Relaxed structures: Ti2Ru4IrAl3

In Ti2Ru4IrAl3, every Ir atom was replaced by Ni, Rh or Ag. Each began in the structure of Ti2Ru4IrAl3, and the atoms and the lattice relaxed within its symmetry.

Ti2Ru4IrAl3 (P4mm), relaxed in r2SCAN:
{"group": "P4mm", "cell": {"a": 3.027, "c": 15.041}, "sites": [["Al", "1a", 0, 0, 0.1979], ["Al", "1a", 0, 0, 0.6068], ["Al", "1a", 0, 0, 0.7984], ["Ir", "1b", 0.5, 0.5, 0.5024], ["Ru", "1b", 0.5, 0.5, 0.101], ["Ru", "1b", 0.5, 0.5, 0.2998], ["Ru", "1b", 0.5, 0.5, 0.7008], ["Ru", "1b", 0.5, 0.5, 0.8981], ["Ti", "1a", 0, 0, 0.3966], ["Ti", "1a", 0, 0, 0.9983]]}

Ti2Ru4IrAl3 (P4mm), relaxed in r2SCAN+rVV10:
{"group": "P4mm", "cell": {"a": 3.02, "c": 15.008}, "sites": [["Al", "1a", 0, 0, 0.1979], ["Al", "1a", 0, 0, 0.6067], ["Al", "1a", 0, 0, 0.7984], ["Ir", "1b", 0.5, 0.5, 0.5023], ["Ru", "1b", 0.5, 0.5, 0.1009], ["Ru", "1b", 0.5, 0.5, 0.2999], ["Ru", "1b", 0.5, 0.5, 0.7008], ["Ru", "1b", 0.5, 0.5, 0.8981], ["Ti", "1a", 0, 0, 0.3966], ["Ti", "1a", 0, 0, 0.9983]]}

Ti2Ru4NiAl3 (P4mm), relaxed in r2SCAN:
{"group": "P4mm", "cell": {"a": 3.028, "c": 14.746}, "sites": [["Al", "1a", 0, 0, 0.2009], ["Al", "1a", 0, 0, 0.6006], ["Al", "1a", 0, 0, 0.7946], ["Ni", "1b", 0.5, 0.5, 0.5027], ["Ru", "1b", 0.5, 0.5, 0.1028], ["Ru", "1b", 0.5, 0.5, 0.3072], ["Ru", "1b", 0.5, 0.5, 0.6942], ["Ru", "1b", 0.5, 0.5, 0.896], ["Ti", "1a", 0, 0, 0.4025], ["Ti", "1a", 0, 0, 0.9984]]}

Ti2Ru4NiAl3 (P4mm), relaxed in r2SCAN+rVV10:
{"group": "P4mm", "cell": {"a": 3.021, "c": 14.712}, "sites": [["Al", "1a", 0, 0, 0.201], ["Al", "1a", 0, 0, 0.6004], ["Al", "1a", 0, 0, 0.7946], ["Ni", "1b", 0.5, 0.5, 0.5026], ["Ru", "1b", 0.5, 0.5, 0.1028], ["Ru", "1b", 0.5, 0.5, 0.3072], ["Ru", "1b", 0.5, 0.5, 0.6942], ["Ru", "1b", 0.5, 0.5, 0.8961], ["Ti", "1a", 0, 0, 0.4027], ["Ti", "1a", 0, 0, 0.9984]]}

Ti2Ru4RhAl3 (P4mm), relaxed in r2SCAN:
{"group": "P4mm", "cell": {"a": 3.028, "c": 15.002}, "sites": [["Al", "1a", 0, 0, 0.1982], ["Al", "1a", 0, 0, 0.606], ["Al", "1a", 0, 0, 0.7977], ["Rh", "1b", 0.5, 0.5, 0.5027], ["Ru", "1b", 0.5, 0.5, 0.101], ["Ru", "1b", 0.5, 0.5, 0.3008], ["Ru", "1b", 0.5, 0.5, 0.7001], ["Ru", "1b", 0.5, 0.5, 0.8977], ["Ti", "1a", 0, 0, 0.3976], ["Ti", "1a", 0, 0, 0.9981]]}

Ti2Ru4RhAl3 (P4mm), relaxed in r2SCAN+rVV10:
{"group": "P4mm", "cell": {"a": 3.021, "c": 14.969}, "sites": [["Al", "1a", 0, 0, 0.1982], ["Al", "1a", 0, 0, 0.6059], ["Al", "1a", 0, 0, 0.7977], ["Rh", "1b", 0.5, 0.5, 0.5027], ["Ru", "1b", 0.5, 0.5, 0.101], ["Ru", "1b", 0.5, 0.5, 0.3008], ["Ru", "1b", 0.5, 0.5, 0.7001], ["Ru", "1b", 0.5, 0.5, 0.8978], ["Ti", "1a", 0, 0, 0.3976], ["Ti", "1a", 0, 0, 0.9982]]}

Ti2Ru4AgAl3 (P4mm), relaxed in r2SCAN:
{"group": "P4mm", "cell": {"a": 3.047, "c": 15.464}, "sites": [["Ag", "1b", 0.5, 0.5, 0.5086], ["Al", "1a", 0, 0, 0.1882], ["Al", "1a", 0, 0, 0.6229], ["Al", "1a", 0, 0, 0.8048], ["Ru", "1b", 0.5, 0.5, 0.0971], ["Ru", "1b", 0.5, 0.5, 0.2926], ["Ru", "1b", 0.5, 0.5, 0.7089], ["Ru", "1b", 0.5, 0.5, 0.9005], ["Ti", "1a", 0, 0, 0.3785], ["Ti", "1a", 0, 0, 0.998]]}

Ti2Ru4AgAl3 (P4mm), relaxed in r2SCAN+rVV10:
{"group": "P4mm", "cell": {"a": 3.041, "c": 15.391}, "sites": [["Ag", "1b", 0.5, 0.5, 0.5082], ["Al", "1a", 0, 0, 0.1888], ["Al", "1a", 0, 0, 0.6219], ["Al", "1a", 0, 0, 0.8044], ["Ru", "1b", 0.5, 0.5, 0.0974], ["Ru", "1b", 0.5, 0.5, 0.2932], ["Ru", "1b", 0.5, 0.5, 0.7083], ["Ru", "1b", 0.5, 0.5, 0.9004], ["Ti", "1a", 0, 0, 0.3794], ["Ti", "1a", 0, 0, 0.998]]}
